Relaxed structures: NiBi

The amount of Sb in NiBi was varied, by putting it in place of one Bi atom in cells of 32, 16 and 8 atoms. In each cell the atoms and the lattice relaxed.

NiBi (P63/mmc), relaxed in revTPSS (VASP):
{"group": "P6_3/mmc", "cell": {"a": 4.123, "c": 5.134}, "sites": [["Bi", "2c", "1/3", "2/3", 0.25], ["Ni", "2a", 0, 0, 0]]}

Sb substituting for Bi in NiBi (P63/mmc), 6.25% Sb, relaxed in PBEsol (VASP):
{"group": "P-6m2", "cell": {"a": 8.187, "c": 10.329}, "sites": [["Bi", "1b", 0, 0, 0.5], ["Bi", "2i", "2/3", "1/3", 0.2458], ["Bi", "3j", 0.0008, 0.5004, 0], ["Bi", "3k", 0.5009, 0.0019, 0.5], ["Bi", "6n", 0.1666, 0.3332, 0.2504], ["Ni", "2h", "1/3", "2/3", 0.1258], ["Ni", "2h", "1/3", "2/3", 0.3759], ["Ni", "6n", 0.3226, 0.1613, 0.1225], ["Ni", "6n", 0.3347, 0.1674, 0.3739], ["Sb", "1a", 0, 0, 0]]}

Sb substituting for Bi in NiBi (P63/mmc), 12.5% Sb, relaxed in PBEsol (VASP):
{"group": "Fmm2", "cell": {"a": 8.156, "b": 10.326, "c": 14.146}, "sites": [["Bi", "4a", 0, 0, 0.4589], ["Bi", "8b", 0.25, 0.25, 0.0415], ["Bi", "8c", 0, 0.2451, 0.2917], ["Bi", "8d", 0.2482, 0, 0.7086], ["Ni", "8c", 0, 0.1217, 0.1196], ["Ni", "8c", 0, 0.127, 0.6259], ["Ni", "16e", 0.2406, 0.1236, 0.8772], ["Sb", "4a", 0, 0, 0.9576]]}

Sb substituting for Bi in NiBi (P63/mmc), 25% Sb, relaxed in PBEsol (VASP):
8
Lattice="4.051 0 0 -2.0255 3.5083 0 0 0 10.3404" pbc="T T T"
Ni 0 0 0.063
Sb 0 2.339 1.293
Ni 0 0 2.522
Bi 2.026 1.169 3.841
Ni 0 0 5.146
Bi 0 2.339 6.463
Ni 0 0 7.779
Bi 2.026 1.169 9.084

Sb substituting for Bi in NiBi (P63/mmc), 25% Sb, relaxed in PBE (GPAW):
8
Lattice="4.1109 0 0 -2.0554 3.5601 0 0 0 10.5084" pbc="T T T"
Ni 0 0 0.066
Sb 0 2.373 1.314
Ni 0 0 2.561
Bi 2.055 1.187 3.903
Ni 0 0 5.229
Bi 0 2.373 6.568
Ni 0 0 7.906
Bi 2.055 1.187 9.232

Sb substituting for Bi in NiBi (P63/mmc), 25% Sb, relaxed in revTPSS (VASP):
8
Lattice="4.0558 0 0 -2.0279 3.5124 0 0 0 10.3021" pbc="T T T"
Ni 0 0 0.063
Sb 0 2.342 1.288
Ni 0 0 2.512
Bi 2.028 1.171 3.824
Ni 0 0 5.127
Bi 0 2.342 6.439
Ni 0 0 7.751
Bi 2.028 1.171 9.054
